Relaxed structures: In4As3Sb

In In4As3Sb, every As atom was replaced by N or P. Each began in the structure of In4As3Sb, and the atoms and the lattice relaxed within its symmetry.

In4As3Sb (R3m), relaxed in LDA (CP2K):
{"group": "R3m", "cell": {"a": 4.351, "c": 42.642}, "sites": [["As", "3a", 0, 0, 0.3103], ["As", "3a", 0, 0, 0.5626], ["As", "3a", 0, 0, 0.815], ["In", "3a", 0, 0, 0.2488], ["In", "3a", 0, 0, 0.5011], ["In", "3a", 0, 0, 0.7538], ["In", "3a", 0, 0, 0.9965], ["Sb", "3a", 0, 0, 0.062]]}

In4N3Sb (R3m), unstable to distortion according to a learned potential, relaxed in r2SCAN (our DFT code):
{"group": "R3m", "cell": {"a": 3.471, "c": 45.809}, "sites": [["In", "3a", 0, 0, 0.2459], ["In", "3a", 0, 0, 0.5154], ["In", "3a", 0, 0, 0.7844], ["In", "3a", 0, 0, 0.977], ["N", "3a", 0, 0, 0.2928], ["N", "3a", 0, 0, 0.5624], ["N", "3a", 0, 0, 0.8322], ["Sb", "3a", 0, 0, 0.0398]]}

In4N3Sb (R3m), unstable to distortion according to a learned potential, relaxed in PBEsol (our DFT code):
{"group": "R3m", "cell": {"a": 3.462, "c": 44.105}, "sites": [["In", "3a", 0, 0, 0.0206], ["In", "3a", 0, 0, 0.2201], ["In", "3a", 0, 0, 0.4867], ["In", "3a", 0, 0, 0.754], ["N", "3a", 0, 0, 0.1704], ["N", "3a", 0, 0, 0.4379], ["N", "3a", 0, 0, 0.7052], ["Sb", "3a", 0, 0, 0.9551]]}

In4P3Sb (R3m), relaxed in LDA (CP2K):
{"group": "R3m", "cell": {"a": 4.235, "c": 41.675}, "sites": [["In", "3a", 0, 0, 0.2482], ["In", "3a", 0, 0, 0.5018], ["In", "3a", 0, 0, 0.7559], ["In", "3a", 0, 0, 0.9946], ["P", "3a", 0, 0, 0.3091], ["P", "3a", 0, 0, 0.5627], ["P", "3a", 0, 0, 0.8163], ["Sb", "3a", 0, 0, 0.0615]]}

In4P3Sb (R3m), held on the lattice of In4As3Sb, relaxed in r2SCAN (our DFT code):
{"group": "R3m", "cell": {"a": 4.4, "c": 43.156}, "sites": [["In", "3a", 0, 0, 0.2482], ["In", "3a", 0, 0, 0.5018], ["In", "3a", 0, 0, 0.7557], ["In", "3a", 0, 0, 0.9947], ["P", "3a", 0, 0, 0.309], ["P", "3a", 0, 0, 0.5625], ["P", "3a", 0, 0, 0.816], ["Sb", "3a", 0, 0, 0.0621]]}

In4P3Sb (R3m), held on the lattice of In4As3Sb, relaxed in PBEsol (our DFT code):
{"group": "R3m", "cell": {"a": 4.381, "c": 42.973}, "sites": [["In", "3a", 0, 0, 0.2482], ["In", "3a", 0, 0, 0.5018], ["In", "3a", 0, 0, 0.7559], ["In", "3a", 0, 0, 0.9945], ["P", "3a", 0, 0, 0.309], ["P", "3a", 0, 0, 0.5625], ["P", "3a", 0, 0, 0.8162], ["Sb", "3a", 0, 0, 0.0619]]}
